Crystal record: MgZnCd2F8 (Immm)

MgZnCd2F8 was modelled from MgCdF4 (P2/m; itself made from MgF2 by substitution) by replacing 50% of the Mg by Zn in an ordered pattern.

Method
The geometry is from PBEsol (VASP, 520 eV cutoff) under symmetry constraints. Single-point runs followed with the hybrid HSE06@PBE (GPAW) and GLLB-SC (GPAW). Values from the machine-learned potential PET-MAD-S 1.6+D3(BJ) follow a separate relaxation.

Computing times, on virtual CPUs of a shared server
Method | k-points | One run
PBEsol (VASP) | 5×5×5 | not given
GLLB-SC (GPAW) | 5×5×5 | 3 min on 2 CPUs
HSE06@PBE (GPAW) | 3×3×3 | 5 min on 2 CPUs
PET-MAD-S 1.6+D3(BJ) | n/a | under 1 s on 1 CPU
One run is the wall time to compute the 12-atom cell from scratch, at fixed geometry with those k-points, plus any analysis of its bands, orbitals and charges, which differs between methods.

Structure
data_MgZnCd2F8
_symmetry_space_group_name_H-M 'Immm'
_symmetry_Int_Tables_number 71
_cell_length_a 6.549
_cell_length_b 6.962
_cell_length_c 6.99
_cell_angle_alpha 90
_cell_angle_beta 90
_cell_angle_gamma 90
loop_
_atom_site_label
_atom_site_fract_x
_atom_site_fract_y
_atom_site_fract_z
F1 0.5 0.2147 0
F2 0 0.2165 0
F3 0.2555 0 0.319
Zn1 0 0 0.5
Mg1 0 0.5 0
Cd1 0.2485 0 0

Mg has 6 F at 1.97 to 2.04 Å; Zn has 6 F at 1.99 to 2.10 Å; Cd has 6 F at 2.22 to 2.23 Å.

Properties
Property | Method and value
Band gap (eV) | PBEsol gives 3.34, HSE06@PBE gives 5.74, GLLB-SC gives 6.75
Formation energy (eV/atom) | PBEsol gives −2.516, PET-MAD-S 1.6+D3(BJ) gives −2.837
Volume per atom (Å³) | PBEsol gives 13.28, PET-MAD-S 1.6+D3(BJ) gives 13.07
Harmonic-mean electron mass (m_e) | PBEsol gives 0.456, GLLB-SC gives 0.558

In PBEsol the gap is indirect; the valence edge is mainly F p and Zn d; the conduction edge is mainly Cd s and F s.

Stability
At 0 K, PET-MAD-S 1.6+D3(BJ) finds a vibration that is very soft or unstable.